Relaxed structures: RbCuO2

In RbCuO2, a fraction x of the Cu atoms was replaced by Au. Every composition used one cell of 8 atoms with 2 of these sites, and the atoms and the lattice relaxed.

RbCuO2 (Cmcm), relaxed in WC (GPAW):
{"group": "Cmcm", "cell": {"a": 4.864, "b": 11.739, "c": 5.459}, "sites": [["Cu", "4c", 0, 0.4977, 0.75], ["O", "8f", 0, 0.3956, 0.0043], ["Rb", "4c", 0, 0.1906, 0.75]]}

RbCuO2 (Cmcm), relaxed in r2SCAN+D3(BJ) (our DFT code):
{"group": "Cmcm", "cell": {"a": 4.721, "b": 11.899, "c": 5.397}, "sites": [["Cu", "4c", 0, 0.498, 0.75], ["O", "8f", 0, 0.3978, 0.0038], ["Rb", "4c", 0, 0.1934, 0.75]]}

Rb2CuAuO4 (Amm2), relaxed in WC (GPAW):
{"group": "Amm2", "cell": {"a": 5.807, "b": 4.842, "c": 11.889}, "sites": [["Au", "2b", 0.5, 0, 0.4967], ["Cu", "2a", 0, 0, 0.5016], ["O", "4c", 0.225, 0, 0.3922], ["O", "4c", 0.234, 0, 0.6065], ["Rb", "2a", 0, 0, 0.808], ["Rb", "2b", 0.5, 0, 0.1965]]}

Rb2CuAuO4 (Amm2), relaxed in r2SCAN+D3(BJ) (our DFT code):
{"group": "Amm2", "cell": {"a": 5.746, "b": 4.626, "c": 12.08}, "sites": [["Au", "2b", 0.5, 0, 0.4969], ["Cu", "2a", 0, 0, 0.5017], ["O", "4c", 0.2257, 0, 0.3952], ["O", "4c", 0.2344, 0, 0.6038], ["Rb", "2a", 0, 0, 0.8034], ["Rb", "2b", 0.5, 0, 0.1999]]}

RbAuO2 (Cmcm), relaxed in HSE06 (our DFT code):
{"group": "Cmcm", "cell": {"a": 4.805, "b": 12.29, "c": 5.997}, "sites": [["Au", "4c", 0, 0.498, 0.75], ["O", "8f", 0, 0.3931, 0.0041], ["Rb", "4c", 0, 0.1993, 0.75]]}

RbAuO2 (Cmcm), relaxed in WC (GPAW):
{"group": "Cmcm", "cell": {"a": 4.77, "b": 12.126, "c": 6.089}, "sites": [["Au", "4c", 0, 0.4974, 0.75], ["O", "8f", 0, 0.3894, 0.0049], ["Rb", "4c", 0, 0.1981, 0.75]]}

RbAuO2 (Cmcm), relaxed in r2SCAN+D3(BJ) (our DFT code):
{"group": "Cmcm", "cell": {"a": 4.472, "b": 12.351, "c": 6.029}, "sites": [["Au", "4c", 0, 0.4974, 0.75], ["O", "8f", 0, 0.3928, 0.0049], ["Rb", "4c", 0, 0.2036, 0.75]]}
